Relaxed structures: TiMoTe4

One point defect at a time was put into strained TiMoTe4: Mo-on-Ti antisite; F interstitial. The perfect cell has 24 atoms. Its lattice was held, and the atoms relaxed.

TiMoTe4 (P-6m2), under +1.5% of biaxial strain in the (0001) plane, relaxed in rev-vdW-DF2 (Quantum ESPRESSO):
{"group": "P-6m2", "cell": {"a": 3.691, "c": 13.643}, "sites": [["Mo", "1d", "1/3", "2/3", 0.5], ["Te", "2g", 0, 0, 0.3708], ["Te", "2h", "1/3", "2/3", 0.1307], ["Ti", "1a", 0, 0, 0]]}

A neutral Mo-on-Ti antisite in TiMoTe4 (P-6m2), under +1.5% of biaxial strain in the (0001) plane, 24-atom cell, relaxed in rev-vdW-DF2 (Quantum ESPRESSO):
{"group": "P-6m2", "cell": {"a": 7.382, "c": 13.643}, "sites": [["Mo", "1a", 0, 0, 0], ["Mo", "1f", "2/3", "1/3", 0.5], ["Mo", "3k", 0.1666, 0.3332, 0.5], ["Te", "2g", 0, 0, 0.3707], ["Te", "2i", "2/3", "1/3", 0.1318], ["Te", "6n", 0, 0.5, 0.3708], ["Te", "6n", 0.1654, 0.3307, 0.1301], ["Ti", "3j", 0.5005, 0.001, 0]]}

A neutral F interstitial in TiMoTe4 (P-6m2), under +1.5% of biaxial strain in the (0001) plane, 24-atom cell, relaxed in rev-vdW-DF2 (Quantum ESPRESSO):
{"group": "P-6m2", "cell": {"a": 7.382, "c": 13.643}, "sites": [["F", "1c", "1/3", "2/3", 0], ["Mo", "1f", "2/3", "1/3", 0.5], ["Mo", "3k", 0.1668, 0.3336, 0.5], ["Te", "2g", 0, 0, 0.3712], ["Te", "2i", "2/3", "1/3", 0.1272], ["Te", "6n", 0.1597, 0.3194, 0.137], ["Te", "6n", 0.5, 0, 0.3708], ["Ti", "1a", 0, 0, 0], ["Ti", "3j", 0.0089, 0.5045, 0]]}
